Relaxed structures: Mg2SiTe4

One point defect at a time was put into Mg2SiTe4: Mg vacancy; Si vacancy; Si-on-Te antisite. The perfect cell has 56 atoms. Its lattice was held, and the atoms relaxed.

A neutral Mg vacancy in Mg2SiTe4 (I-42m), 56-atom cell, relaxed in r2SCAN:
{"group": "I-4", "cell": {"a": 13.272, "c": 22.084}, "sites": [["Mg", "2a", 0, 0, 0], ["Mg", "2b", 0, 0, 0.5], ["Mg", "2c", 0, 0.5, 0.25], ["Mg", "4e", 0, 0, 0.2496], ["Mg", "4f", 0, 0.5, 0.5014], ["Mg", "8g", 0.2463, 0.748, 0.7528], ["Mg", "8g", 0.2493, 0.7502, 0.9999], ["Si", "8g", 0.0012, 0.7502, 0.3745], ["Si", "8g", 0.0023, 0.2529, 0.8716], ["Te", "8g", 0.1022, 0.6277, 0.8102], ["Te", "8g", 0.1145, 0.8638, 0.9295], ["Te", "8g", 0.1155, 0.3665, 0.431], ["Te", "8g", 0.1168, 0.1334, 0.319], ["Te", "8g", 0.1188, 0.6319, 0.3197], ["Te", "8g", 0.119, 0.3676, 0.9304], ["Te", "8g", 0.1196, 0.8683, 0.4296], ["Te", "8g", 0.1203, 0.1323, 0.8185]]}

A neutral Mg vacancy in Mg2SiTe4 (I-42m), 56-atom cell, relaxed in PBEsol:
{"group": "I-4", "cell": {"a": 13.194, "c": 21.572}, "sites": [["Mg", "2a", 0, 0, 0], ["Mg", "2b", 0, 0, 0.5], ["Mg", "2c", 0, 0.5, 0.25], ["Mg", "4e", 0, 0, 0.2483], ["Mg", "4f", 0, 0.5, 0.5012], ["Mg", "8g", 0.2447, 0.7462, 0.7545], ["Mg", "8g", 0.2492, 0.7494, 0.9995], ["Si", "8g", 0.0018, 0.7507, 0.3739], ["Si", "8g", 0.007, 0.2551, 0.8695], ["Te", "8g", 0.0954, 0.621, 0.8061], ["Te", "8g", 0.1139, 0.8621, 0.9265], ["Te", "8g", 0.1172, 0.3682, 0.4289], ["Te", "8g", 0.1189, 0.1315, 0.3196], ["Te", "8g", 0.1222, 0.6295, 0.3218], ["Te", "8g", 0.1224, 0.8716, 0.4271], ["Te", "8g", 0.1238, 0.372, 0.9286], ["Te", "8g", 0.1259, 0.1293, 0.8205]]}

A neutral Si vacancy in Mg2SiTe4 (I-42m), 56-atom cell, relaxed in r2SCAN:
{"group": "I222", "cell": {"a": 13.272, "b": 13.272, "c": 22.084}, "sites": [["Mg", "8k", 0.0019, 0.2539, 0.8759], ["Mg", "8k", 0.0028, 0.2601, 0.3756], ["Mg", "8k", 0.2187, 0.0037, 0.6105], ["Mg", "8k", 0.2489, 0.004, 0.8728], ["Si", "2a", 0, 0, 0], ["Si", "2b", 0, 0.5, 0.5], ["Si", "2d", 0, 0.5, 0], ["Si", "8k", 0.2429, 0.2531, 0.25], ["Te", "8k", 0.0913, 0.1346, 0.4639], ["Te", "8k", 0.1166, 0.1185, 0.9446], ["Te", "8k", 0.1197, 0.3882, 0.5573], ["Te", "8k", 0.1199, 0.3857, 0.056], ["Te", "8k", 0.1253, 0.3777, 0.299], ["Te", "8k", 0.128, 0.1388, 0.6943], ["Te", "8k", 0.1297, 0.1343, 0.1928], ["Te", "8k", 0.1608, 0.3631, 0.8206]]}

A neutral Si vacancy in Mg2SiTe4 (I-42m), 56-atom cell, relaxed in PBEsol:
{"group": "I222", "cell": {"a": 13.194, "b": 13.194, "c": 21.572}, "sites": [["Mg", "8k", 0.0032, 0.2547, 0.8754], ["Mg", "8k", 0.0068, 0.2615, 0.3754], ["Mg", "8k", 0.2116, 0.0099, 0.607], ["Mg", "8k", 0.249, 0.0045, 0.8724], ["Si", "2a", 0, 0, 0], ["Si", "2b", 0, 0.5, 0.5], ["Si", "2d", 0, 0.5, 0], ["Si", "8k", 0.2413, 0.2523, 0.2504], ["Te", "8k", 0.0946, 0.1346, 0.467], ["Te", "8k", 0.119, 0.121, 0.9464], ["Te", "8k", 0.1212, 0.3853, 0.556], ["Te", "8k", 0.1217, 0.3829, 0.0543], ["Te", "8k", 0.1224, 0.3824, 0.2953], ["Te", "8k", 0.1243, 0.1401, 0.6969], ["Te", "8k", 0.1261, 0.1314, 0.1944], ["Te", "8k", 0.1666, 0.3651, 0.8242]]}

A neutral Si-on-Te antisite in Mg2SiTe4 (I-42m), 56-atom cell, relaxed in r2SCAN:
56
Lattice="-13.2716 0 0 0 13.2716 0 -6.6358 -6.6358 -11.0421" pbc="T T T"
Si -13.227 -6.596 -10.974
Si -6.676 -0.045 -10.974
Te -11.768 -1.504 -9.915
Te -14.844 -5.06 -9.789
Te -8.147 -5.125 -9.842
Te -18.32 -1.58 -9.807
Te -14.859 1.588 -9.836
Te -8.212 1.573 -9.789
Te -18.32 5.049 -9.822
Te -11.692 5.048 -9.807
Mg -13.298 -3.246 -8.363
Mg -10.025 0.026 -8.363
Mg -6.595 -3.34 -8.334
Mg -16.569 0.002 -8.274
Mg -13.273 3.297 -8.274
Mg -6.643 3.338 -8.259
Mg -16.61 6.643 -8.259
Mg -9.932 6.595 -8.334
Te -8.404 -1.742 -6.928
Te -11.529 8.404 -6.928
Te -4.871 1.765 -6.756
Te -15.037 4.871 -6.756
Te -14.998 -1.749 -6.713
Te -11.522 1.726 -6.713
Te -8.4 4.909 -6.701
Te -4.909 8.4 -6.701
Si -9.741 9.741 -5.803
Si -3.316 -3.306 -5.511
Si -9.966 3.316 -5.511
Si -3.32 3.32 -5.519
Te -4.857 -1.724 -4.309
Te -15.039 1.768 -4.283
Te -8.358 1.769 -4.327
Te -11.547 4.857 -4.309
Te -4.869 4.869 -4.279
Te -15.041 8.358 -4.327
Si -8.953 8.953 -3.814
Te -10.908 10.908 -3.81
Mg -10.011 6.73 -2.886
Mg -6.73 10.011 -2.886
Mg -9.818 0.044 -2.713
Mg -3.328 0.024 -2.74
Mg -13.296 3.328 -2.74
Mg -6.636 3.332 -2.73
Mg -3.331 6.636 -2.73
Mg -13.315 9.818 -2.713
Te -11.705 1.524 -1.284
Te -8.248 5.145 -1.326
Te -5.145 8.248 -1.326
Te -1.524 11.705 -1.284
Te -5.047 1.602 -1.175
Te -1.602 5.047 -1.175
Te -11.775 8.107 -1.169
Te -8.107 11.775 -1.169
Si -6.693 6.693 -0.089
Si -13.23 13.23 -0.029

A neutral Si-on-Te antisite in Mg2SiTe4 (I-42m), 56-atom cell, relaxed in PBEsol:
56
Lattice="-13.194 0 0 0 13.194 0 -6.597 -6.597 -10.7858" pbc="T T T"
Si -6.639 -0.055 -10.709
Si -13.139 6.639 -10.709
Te -11.674 -1.52 -9.755
Te -14.814 1.62 -9.65
Te -8.125 -5.069 -9.645
Te -14.793 -5 -9.611
Te -18.18 -1.611 -9.615
Te -8.194 1.599 -9.611
Te -18.173 4.979 -9.642
Te -11.583 4.986 -9.615
Mg -13.224 -3.217 -8.192
Mg -9.977 0.03 -8.192
Mg -6.56 -3.318 -8.129
Mg -16.472 0.001 -8.083
Mg -13.195 3.278 -8.083
Mg -6.607 3.325 -8.071
Mg -16.519 6.607 -8.071
Mg -9.876 6.56 -8.129
Te -8.337 -1.69 -6.734
Te -11.504 8.337 -6.734
Te -4.877 1.727 -6.564
Te -14.921 4.877 -6.564
Te -14.874 -1.708 -6.522
Te -11.486 1.68 -6.522
Te -8.321 4.912 -6.499
Te -4.912 8.321 -6.499
Si -9.675 9.675 -5.679
Si -16.485 -3.286 -5.389
Si -9.908 3.291 -5.389
Si -3.302 3.302 -5.394
Te -4.848 -1.664 -4.271
Te -8.27 1.732 -4.275
Te -11.53 4.848 -4.271
Te -14.926 8.27 -4.275
Te -14.917 1.723 -4.235
Te -4.872 4.872 -4.215
Si -8.892 8.892 -3.68
Te -10.829 10.829 -3.673
Mg -9.965 6.663 -2.843
Mg -6.663 9.965 -2.843
Mg -3.307 0.034 -2.673
Mg -13.228 3.307 -2.673
Mg -6.596 3.311 -2.657
Mg -3.311 6.596 -2.657
Mg -9.747 0.057 -2.642
Mg -13.251 9.747 -2.642
Te -8.241 5.085 -1.259
Te -5.085 8.241 -1.259
Te -11.607 1.552 -1.21
Te -1.552 11.607 -1.21
Te -4.977 1.632 -1.094
Te -1.632 4.977 -1.094
Te -11.678 8.066 -1.112
Te -8.066 11.678 -1.112
Si -6.667 6.667 -0.1
Si -13.148 13.148 -0.026
